Relaxed structures: Zr2N2Te

In Zr2N2Te, one Zr atom in 12 was replaced by Nb, Hf or Ta. All runs used one cell of 30 atoms, in which the atoms and the lattice relaxed.

Nb substituting for Zr in Zr2N2Te (P-3m1), 1 in 12, relaxed in r2SCAN:
{"group": "P31m", "cell": {"a": 6.397, "c": 14.105}, "sites": [["N", "1a", 0, 0, 0.3117], ["N", "1a", 0, 0, 0.8134], ["N", "2b", "1/3", "2/3", 0.3107], ["N", "2b", "1/3", "2/3", 0.8136], ["N", "3c", 0, 0.3207, 0.1856], ["N", "3c", 0, 0.3333, 0.6871], ["Nb", "1a", 0, 0, 0.1657], ["Te", "3c", 0, 0.6668, 0.4985], ["Te", "3c", 0, 0.6727, 0.0038], ["Zr", "1a", 0, 0, 0.6601], ["Zr", "2b", "1/3", "2/3", 0.1587], ["Zr", "2b", "1/3", "2/3", 0.6598], ["Zr", "3c", 0, 0.3336, 0.8398], ["Zr", "3c", 0, 0.3345, 0.3397]]}

Nb substituting for Zr in Zr2N2Te (P-3m1), 1 in 12, relaxed in PBEsol:
{"group": "P31m", "cell": {"a": 6.335, "c": 14.006}, "sites": [["N", "1a", 0, 0, 0.1857], ["N", "1a", 0, 0, 0.6875], ["N", "2b", "1/3", "2/3", 0.1855], ["N", "2b", "1/3", "2/3", 0.6886], ["N", "3c", 0, 0.3214, 0.8154], ["N", "3c", 0, 0.3333, 0.3136], ["Nb", "1a", 0, 0, 0.8348], ["Te", "3c", 0, 0.6668, 0.5014], ["Te", "3c", 0, 0.6736, 0.9961], ["Zr", "1a", 0, 0, 0.3396], ["Zr", "2b", "1/3", "2/3", 0.3399], ["Zr", "2b", "1/3", "2/3", 0.8412], ["Zr", "3c", 0, 0.3336, 0.1603], ["Zr", "3c", 0, 0.3343, 0.6604]]}

Hf substituting for Zr in Zr2N2Te (P-3m1), 1 in 12, relaxed in r2SCAN:
{"group": "P31m", "cell": {"a": 6.398, "c": 14.175}, "sites": [["Hf", "1a", 0, 0, 0.8385], ["N", "1a", 0, 0, 0.1873], ["N", "1a", 0, 0, 0.688], ["N", "2b", "1/3", "2/3", 0.1874], ["N", "2b", "1/3", "2/3", 0.6879], ["N", "3c", 0, 0.3307, 0.8128], ["N", "3c", 0, 0.3333, 0.3125], ["Te", "3c", 0, 0.6668, 0.5003], ["Te", "3c", 0, 0.6675, 0.9997], ["Zr", "1a", 0, 0, 0.3399], ["Zr", "2b", "1/3", "2/3", 0.3399], ["Zr", "2b", "1/3", "2/3", 0.8405], ["Zr", "3c", 0, 0.3334, 0.66], ["Zr", "3c", 0, 0.3334, 0.1597]]}

Hf substituting for Zr in Zr2N2Te (P-3m1), 1 in 12, relaxed in PBEsol:
{"group": "P31m", "cell": {"a": 6.336, "c": 14.084}, "sites": [["Hf", "1a", 0, 0, 0.8386], ["N", "1a", 0, 0, 0.1866], ["N", "1a", 0, 0, 0.6873], ["N", "2b", "1/3", "2/3", 0.1867], ["N", "2b", "1/3", "2/3", 0.6871], ["N", "3c", 0, 0.3312, 0.8135], ["N", "3c", 0, 0.3333, 0.3133], ["Te", "3c", 0, 0.6668, 0.5002], ["Te", "3c", 0, 0.6675, 0.9998], ["Zr", "1a", 0, 0, 0.3398], ["Zr", "2b", "1/3", "2/3", 0.3398], ["Zr", "2b", "1/3", "2/3", 0.8402], ["Zr", "3c", 0, 0.3334, 0.16], ["Zr", "3c", 0, 0.3334, 0.66]]}

Ta substituting for Zr in Zr2N2Te (P-3m1), 1 in 12, relaxed in r2SCAN:
{"group": "P31m", "cell": {"a": 6.397, "c": 14.098}, "sites": [["N", "1a", 0, 0, 0.1863], ["N", "1a", 0, 0, 0.6889], ["N", "2b", "1/3", "2/3", 0.1864], ["N", "2b", "1/3", "2/3", 0.6898], ["N", "3c", 0, 0.3182, 0.8146], ["N", "3c", 0, 0.3332, 0.3129], ["Ta", "1a", 0, 0, 0.8332], ["Te", "3c", 0, 0.667, 0.5018], ["Te", "3c", 0, 0.6718, 0.9964], ["Zr", "1a", 0, 0, 0.3394], ["Zr", "2b", "1/3", "2/3", 0.3399], ["Zr", "2b", "1/3", "2/3", 0.8418], ["Zr", "3c", 0, 0.3337, 0.1599], ["Zr", "3c", 0, 0.3351, 0.6598]]}

Ta substituting for Zr in Zr2N2Te (P-3m1), 1 in 12, relaxed in PBEsol:
{"group": "P31m", "cell": {"a": 6.336, "c": 14.0}, "sites": [["N", "1a", 0, 0, 0.1854], ["N", "1a", 0, 0, 0.6882], ["N", "2b", "1/3", "2/3", 0.1855], ["N", "2b", "1/3", "2/3", 0.6888], ["N", "3c", 0, 0.3195, 0.8155], ["N", "3c", 0, 0.3333, 0.3136], ["Ta", "1a", 0, 0, 0.834], ["Te", "3c", 0, 0.667, 0.5017], ["Te", "3c", 0, 0.6726, 0.9964], ["Zr", "1a", 0, 0, 0.3392], ["Zr", "2b", "1/3", "2/3", 0.3396], ["Zr", "2b", "1/3", "2/3", 0.8415], ["Zr", "3c", 0, 0.3337, 0.1601], ["Zr", "3c", 0, 0.3349, 0.66]]}
